Relaxed structures: WMo2

Films of WMo2 with (001) faces were cut to different thicknesses. Each has the bulk's composition, and bare surfaces. Indices refer to the conventional cell of the ordered crystal (Fmmm). On the cubic axes of the simpler crystal in which Mo and W aren't told apart, (001) is of the type {110}. The in-plane lattice was held at the bulk's, and all atoms relaxed.

The (001) surface of WMo2 (Fmmm), 6.6 Å film, relaxed in PBEsol:
3
Lattice="2.7203 0 0 -0.9116 2.563 0 0 0 17.4407" pbc="T T F"
Mo 0.904 1.281 6.58
W 0 0 8.72
Mo 0.904 1.281 10.861

The (001) surface of WMo2 (Fmmm), 13.3 Å film, relaxed in PBEsol:
6
Lattice="2.7203 0 0 -0.9116 2.563 0 0 0 24.0888" pbc="T T F"
Mo 0.904 1.281 6.587
W 0 0 8.711
Mo 0.904 1.281 10.938
Mo 0 0 13.151
W 0.904 1.281 15.378
Mo 0 0 17.502

The (001) surface of WMo2 (Fmmm), 19.9 Å film, relaxed in PBEsol:
9
Lattice="2.7203 0 0 -0.9116 2.563 0 0 0 30.7368" pbc="T T F"
Mo 0.904 1.281 6.584
W 0 0 8.711
Mo 0.904 1.281 10.938
Mo 0 0 13.15
W 0.904 1.281 15.368
Mo 0 0 17.587
Mo 0.904 1.281 19.799
W 0 0 22.026
Mo 0.904 1.281 24.153
